Relaxed structures: MgLa2Ga2

In MgLa2Ga2, one Ga atom in 12 was replaced by Li or Zn. All runs used one cell of 30 atoms, in which the atoms and the lattice relaxed.

MgLa2Ga2 (P4/mbm), relaxed in r2SCAN (our DFT code):
{"group": "P4/mbm", "cell": {"a": 7.625, "c": 4.654}, "sites": [["Ga", "4h", 0.1239, 0.3761, 0.5], ["La", "4g", 0.1728, 0.6728, 0], ["Mg", "2b", 0, 0, 0.5]]}

MgLa2Ga2 (P4/mbm), relaxed in PBEsol (our DFT code):
{"group": "P4/mbm", "cell": {"a": 7.512, "c": 4.583}, "sites": [["Ga", "4h", 0.125, 0.375, 0.5], ["La", "4g", 0.1725, 0.6725, 0], ["Mg", "2b", 0, 0, 0.5]]}

MgLa2Ga2 (P4/mbm), relaxed in r2SCAN+SOC (our DFT code):
{"group": "P4/mbm", "cell": {"a": 7.652, "c": 4.626}, "sites": [["Ga", "4h", 0.1229, 0.3771, 0.5], ["La", "4g", 0.1736, 0.6736, 0], ["Mg", "2b", 0, 0, 0.5]]}

MgLa2Ga2 (P4/mbm), relaxed in HSE06 (our DFT code):
{"group": "P4/mbm", "cell": {"a": 7.744, "c": 4.577}, "sites": [["Ga", "4h", 0.1214, 0.3786, 0.5], ["La", "4g", 0.1744, 0.6744, 0], ["Mg", "2b", 0, 0, 0.5]]}

MgLa2Ga2 (P4/mbm), relaxed in LDA (CP2K):
{"group": "P4/mbm", "cell": {"a": 7.567, "c": 4.463}, "sites": [["Ga", "4h", 0.1213, 0.3787, 0.5], ["La", "4g", 0.1764, 0.6764, 0], ["Mg", "2b", 0, 0, 0.5]]}

Li substituting for Ga in MgLa2Ga2 (P4/mbm), 1 in 12, relaxed in r2SCAN (our DFT code):
{"group": "Amm2", "cell": {"a": 13.913, "b": 10.914, "c": 10.768}, "sites": [["Ga", "2a", 0, 0, 0.118], ["Ga", "4c", 0.3287, 0, 0.8794], ["Ga", "4c", 0.3321, 0, 0.1226], ["Ga", "4d", 0, 0.1226, 0.5055], ["Ga", "8f", 0.3363, 0.1237, 0.4983], ["La", "2b", 0.5, 0, 0.3259], ["La", "2b", 0.5, 0, 0.6758], ["La", "4c", 0.1672, 0, 0.3297], ["La", "4c", 0.1772, 0, 0.6635], ["La", "4e", 0.5, 0.1727, 0.0013], ["La", "8f", 0.1692, 0.177, 0.0056], ["Li", "2a", 0, 0, 0.8614], ["Mg", "4d", 0, 0.2385, 0.2454], ["Mg", "8f", 0.3352, 0.2497, 0.252]]}

Li substituting for Ga in MgLa2Ga2 (P4/mbm), 1 in 12, relaxed in PBEsol (our DFT code):
{"group": "Amm2", "cell": {"a": 13.749, "b": 10.747, "c": 10.553}, "sites": [["Ga", "2a", 0, 0, 0.1183], ["Ga", "4c", 0.33, 0, 0.8775], ["Ga", "4c", 0.3319, 0, 0.1251], ["Ga", "4d", 0, 0.1246, 0.5055], ["Ga", "8f", 0.3362, 0.1252, 0.4985], ["La", "2b", 0.5, 0, 0.3266], ["La", "2b", 0.5, 0, 0.6749], ["La", "4c", 0.1664, 0, 0.3307], ["La", "4c", 0.1763, 0, 0.6635], ["La", "4e", 0.5, 0.1718, 0.0014], ["La", "8f", 0.1691, 0.1758, 0.0049], ["Li", "2a", 0, 0, 0.8596], ["Mg", "4d", 0, 0.2392, 0.2467], ["Mg", "8f", 0.3345, 0.2499, 0.2516]]}

Li substituting for Ga in MgLa2Ga2 (P4/mbm), 1 in 12, relaxed in r2SCAN+SOC (our DFT code):
{"group": "Amm2", "cell": {"a": 13.894, "b": 10.911, "c": 10.781}, "sites": [["Ga", "2a", 0, 0, 0.1183], ["Ga", "4c", 0.329, 0, 0.8795], ["Ga", "4c", 0.3323, 0, 0.1225], ["Ga", "4d", 0, 0.1225, 0.5054], ["Ga", "8f", 0.3362, 0.1235, 0.4984], ["La", "2b", 0.5, 0, 0.3258], ["La", "2b", 0.5, 0, 0.6757], ["La", "4c", 0.1673, 0, 0.3293], ["La", "4c", 0.1769, 0, 0.664], ["La", "4e", 0.5, 0.1728, 0.0012], ["La", "8f", 0.1693, 0.1771, 0.0054], ["Li", "2a", 0, 0, 0.8624], ["Mg", "4d", 0, 0.2388, 0.2454], ["Mg", "8f", 0.3353, 0.2497, 0.252]]}

Li substituting for Ga in MgLa2Ga2 (P4/mbm), 1 in 12, relaxed in HSE06 (our DFT code):
{"group": "Amm2", "cell": {"a": 13.843, "b": 10.971, "c": 10.871}, "sites": [["Ga", "2a", 0, 0, 0.1196], ["Ga", "4c", 0.3286, 0, 0.8797], ["Ga", "4c", 0.3325, 0, 0.1223], ["Ga", "4d", 0, 0.1223, 0.5043], ["Ga", "8f", 0.3359, 0.1237, 0.4982], ["La", "2b", 0.5, 0, 0.327], ["La", "2b", 0.5, 0, 0.6748], ["La", "4c", 0.1673, 0, 0.3291], ["La", "4c", 0.1769, 0, 0.6634], ["La", "4e", 0.5, 0.1727, 0.0013], ["La", "8f", 0.1686, 0.1765, 0.0058], ["Li", "2a", 0, 0, 0.8631], ["Mg", "4d", 0, 0.2389, 0.2456], ["Mg", "8f", 0.3348, 0.2497, 0.252]]}

Zn substituting for Ga in MgLa2Ga2 (P4/mbm), 1 in 12, relaxed in r2SCAN (our DFT code):
{"group": "Amm2", "cell": {"a": 13.905, "b": 10.815, "c": 10.79}, "sites": [["Ga", "2a", 0, 0, 0.1274], ["Ga", "4c", 0.3317, 0, 0.8769], ["Ga", "4c", 0.3338, 0, 0.1218], ["Ga", "4d", 0, 0.1238, 0.4977], ["Ga", "8f", 0.3332, 0.1233, 0.5007], ["La", "2b", 0.5, 0, 0.3269], ["La", "2b", 0.5, 0, 0.6742], ["La", "4c", 0.168, 0, 0.6707], ["La", "4c", 0.1686, 0, 0.3265], ["La", "4e", 0.5, 0.1739, 0.0007], ["La", "8f", 0.1676, 0.1744, 0.001], ["Mg", "4d", 0, 0.2466, 0.2485], ["Mg", "8f", 0.3343, 0.2496, 0.7502], ["Zn", "2a", 0, 0, 0.8781]]}

Zn substituting for Ga in MgLa2Ga2 (P4/mbm), 1 in 12, relaxed in PBEsol (our DFT code):
{"group": "Amm2", "cell": {"a": 13.772, "b": 10.616, "c": 10.593}, "sites": [["Ga", "2a", 0, 0, 0.129], ["Ga", "4c", 0.3327, 0, 0.8749], ["Ga", "4c", 0.3338, 0, 0.1244], ["Ga", "4d", 0, 0.1255, 0.4984], ["Ga", "8f", 0.333, 0.1252, 0.5006], ["La", "2b", 0.5, 0, 0.3279], ["La", "2b", 0.5, 0, 0.6727], ["La", "4c", 0.168, 0, 0.3274], ["La", "4c", 0.168, 0, 0.6707], ["La", "4e", 0.5, 0.1728, 0.0005], ["La", "8f", 0.1672, 0.1726, 0.0006], ["Mg", "4d", 0, 0.2478, 0.2486], ["Mg", "8f", 0.3338, 0.2499, 0.7502], ["Zn", "2a", 0, 0, 0.875]]}

Zn substituting for Ga in MgLa2Ga2 (P4/mbm), 1 in 12, relaxed in r2SCAN+SOC (our DFT code):
{"group": "Amm2", "cell": {"a": 13.862, "b": 10.832, "c": 10.812}, "sites": [["Ga", "2a", 0, 0, 0.127], ["Ga", "4c", 0.3317, 0, 0.8773], ["Ga", "4c", 0.3338, 0, 0.1215], ["Ga", "4d", 0, 0.1234, 0.4977], ["Ga", "8f", 0.3333, 0.1229, 0.5007], ["La", "2b", 0.5, 0, 0.3265], ["La", "2b", 0.5, 0, 0.6745], ["La", "4c", 0.1679, 0, 0.6711], ["La", "4c", 0.1685, 0, 0.3262], ["La", "4e", 0.5, 0.1741, 0.0006], ["La", "8f", 0.1675, 0.1747, 0.001], ["Mg", "4d", 0, 0.2466, 0.2485], ["Mg", "8f", 0.3342, 0.2496, 0.7502], ["Zn", "2a", 0, 0, 0.8786]]}

Zn substituting for Ga in MgLa2Ga2 (P4/mbm), 1 in 12, relaxed in HSE06 (our DFT code):
{"group": "Amm2", "cell": {"a": 13.762, "b": 10.95, "c": 10.914}, "sites": [["Ga", "2a", 0, 0, 0.1274], ["Ga", "4c", 0.3299, 0, 0.8783], ["Ga", "4c", 0.334, 0, 0.1199], ["Ga", "4d", 0, 0.1228, 0.4969], ["Ga", "8f", 0.3337, 0.1222, 0.5004], ["La", "2b", 0.5, 0, 0.3265], ["La", "2b", 0.5, 0, 0.6748], ["La", "4c", 0.1692, 0, 0.6694], ["La", "4c", 0.1693, 0, 0.3257], ["La", "4e", 0.5, 0.1745, 0.0011], ["La", "8f", 0.168, 0.176, 0.0022], ["Mg", "4d", 0, 0.2455, 0.2485], ["Mg", "8f", 0.3352, 0.2494, 0.7506], ["Zn", "2a", 0, 0, 0.8791]]}
